Relaxed structures: BaCaC2O6

In BaCaC2O6, a fraction x of the Ca atoms was replaced by Sr. Every composition used one cell of 20 atoms with 2 of these sites, and the atoms and the lattice relaxed.

BaCaC2O6 (P21/m), relaxed in r2SCAN+rVV10:
{"group": "P2_1/m", "cell": {"a": 6.509, "b": 5.238, "c": 8.006, "beta": 106.59}, "sites": [["Ba", "2e", 0.208, 0.25, 0.3495], ["C", "2e", 0.2462, 0.75, 0.114], ["C", "2e", 0.2529, 0.75, 0.599], ["Ca", "2e", 0.3052, 0.25, 0.8763], ["O", "2e", 0.06, 0.75, 0.1334], ["O", "2e", 0.3604, 0.75, 0.4882], ["O", "4f", 0.1929, 0.5379, 0.6524], ["O", "4f", 0.3478, 0.5391, 0.1067]]}

Ba2SrCaC4O12 (Pm), relaxed in PBEsol:
{"group": "Pm", "cell": {"a": 6.604, "b": 5.242, "c": 8.226, "beta": 105.16}, "sites": [["Ba", "1a", 0.2117, 0, 0.3568], ["Ba", "1b", 0.7821, 0.5, 0.6373], ["C", "1a", 0.7459, 0, 0.3969], ["C", "1a", 0.7534, 0, 0.8829], ["C", "1b", 0.2452, 0.5, 0.5899], ["C", "1b", 0.2545, 0.5, 0.1308], ["Ca", "1b", 0.7037, 0.5, 0.1278], ["O", "1a", 0.6361, 0, 0.5046], ["O", "1a", 0.929, 0, 0.8477], ["O", "1b", 0.0698, 0.5, 0.1509], ["O", "1b", 0.3655, 0.5, 0.4903], ["O", "2c", 0.1796, 0.2878, 0.638], ["O", "2c", 0.3544, 0.2889, 0.1223], ["O", "2c", 0.6588, 0.2135, 0.8977], ["O", "2c", 0.8072, 0.2127, 0.3454], ["Sr", "1a", 0.3029, 0, 0.8773]]}

Ba2SrCaC4O12 (Pm), relaxed in r2SCAN+rVV10:
{"group": "Pm", "cell": {"a": 6.61, "b": 5.264, "c": 8.182, "beta": 105.58}, "sites": [["Ba", "1a", 0.2076, 0, 0.3523], ["Ba", "1b", 0.7847, 0.5, 0.6417], ["C", "1a", 0.7441, 0, 0.3984], ["C", "1a", 0.7558, 0, 0.8857], ["C", "1b", 0.2461, 0.5, 0.5879], ["C", "1b", 0.2533, 0.5, 0.1285], ["Ca", "1b", 0.7016, 0.5, 0.1284], ["O", "1a", 0.637, 0, 0.5074], ["O", "1a", 0.9323, 0, 0.8537], ["O", "1b", 0.0683, 0.5, 0.1465], ["O", "1b", 0.3644, 0.5, 0.4876], ["O", "2c", 0.1817, 0.2894, 0.637], ["O", "2c", 0.3533, 0.2906, 0.121], ["O", "2c", 0.6609, 0.2121, 0.8991], ["O", "2c", 0.804, 0.2112, 0.3459], ["Sr", "1a", 0.3049, 0, 0.876]]}

BaSrC2O6 (P21/m), relaxed in PBEsol:
{"group": "P2_1/m", "cell": {"a": 6.689, "b": 5.278, "c": 8.366, "beta": 104.14}, "sites": [["Ba", "2e", 0.2189, 0.25, 0.3652], ["C", "2e", 0.248, 0.75, 0.5923], ["C", "2e", 0.2546, 0.75, 0.1316], ["O", "2e", 0.0764, 0.75, 0.1596], ["O", "2e", 0.3666, 0.75, 0.4926], ["O", "4f", 0.1834, 0.5391, 0.6404], ["O", "4f", 0.3496, 0.5385, 0.1189], ["Sr", "2e", 0.2963, 0.25, 0.874]]}

BaSrC2O6 (P21/m), relaxed in r2SCAN:
{"group": "P2_1/m", "cell": {"a": 6.73, "b": 5.314, "c": 8.415, "beta": 104.2}, "sites": [["Ba", "2e", 0.2178, 0.25, 0.3634], ["C", "2e", 0.2485, 0.75, 0.5925], ["C", "2e", 0.2538, 0.75, 0.1299], ["O", "2e", 0.0767, 0.75, 0.1569], ["O", "2e", 0.3649, 0.75, 0.493], ["O", "4f", 0.1852, 0.541, 0.6409], ["O", "4f", 0.348, 0.5405, 0.1177], ["Sr", "2e", 0.2965, 0.25, 0.8737]]}

BaSrC2O6 (P21/m), relaxed in r2SCAN+rVV10:
{"group": "P2_1/m", "cell": {"a": 6.699, "b": 5.297, "c": 8.336, "beta": 104.57}, "sites": [["Ba", "2e", 0.216, 0.25, 0.3615], ["C", "2e", 0.2491, 0.75, 0.5909], ["C", "2e", 0.2533, 0.75, 0.1298], ["O", "2e", 0.0748, 0.75, 0.1554], ["O", "2e", 0.3654, 0.75, 0.4905], ["O", "4f", 0.1857, 0.5405, 0.6398], ["O", "4f", 0.3483, 0.5399, 0.1184], ["Sr", "2e", 0.2978, 0.25, 0.8734]]}
